Computed properties of WVO4 (Immm)

The starting structure is that of VO2 (P4_2/mnm), with half of the V replaced by W in one ordered arrangement.

PBEsol: plane-wave DFT (Quantum ESPRESSO), gave the structure
LDA+U: plane-wave DFT (GPAW; U = 3.25 eV on V 3d), at the PBEsol geometry
rSCAN: meta-GGA DFT (VASP), at the PBEsol geometry

Computing times, on virtual CPUs of a shared server
Method | k-points | One run
PBEsol (Quantum ESPRESSO) | 7×7×7 | 3.9 min on 16 CPUs
LDA+U (GPAW) | 7×7×7 | not given
rSCAN (VASP) | 7×7×7 | not given
One run is the wall time to compute the 12-atom cell from scratch, at fixed geometry with those k-points, plus any analysis of its bands, orbitals and charges, which differs between methods.

Spin-orbit coupling is left out of the properties listed below, though the crystal holds W. Bulk WVO4 was computed with one antiparallel order, which can lower its symmetry. At its relaxed geometry under PBEsol, the parallel order ends about 40 meV per magnetic atom higher, and no other order was tried.

The crystal is orthorhombic (Immm). Its primitive cell in fractional coordinates:
a, b, c = 5.482, 5.482, 5.482 Å; α, β, γ = 73.66°, 61.48°, 103.97°
O 0.5028 0.7059 0.7913
O 0.5028 0.2941 0.2031
O 0.9715 0.2215 0.25
O 0.5285 0.7785 0.25
O 0.9972 0.7059 0.2969
O 0.9972 0.2941 0.7087
O 0.4516 0.2016 0.75
O 0.0484 0.7984 0.75
V 0.25 0.5 0.25
V 0.75 0.5 0.75
W 0.9817 0 0.0183
W 0.5183 0 0.4817

Property | PBEsol | LDA+U | rSCAN
Band gap (eV) | 0.00 | 0.22 | 0.00
Formation energy (eV/atom) | −2.259 | n/a | n/a
Spin moment per atom (μB) | 0.00 | 0.00 | 0.01
Volume per atom (Å³) | 10.36 | n/a | n/a

It has no band gap in PBEsol, and the states at the Fermi level are mainly V d. The machine-learned potential CHGNet 0.3.0 has no result, as it relaxes the crystal to another structure.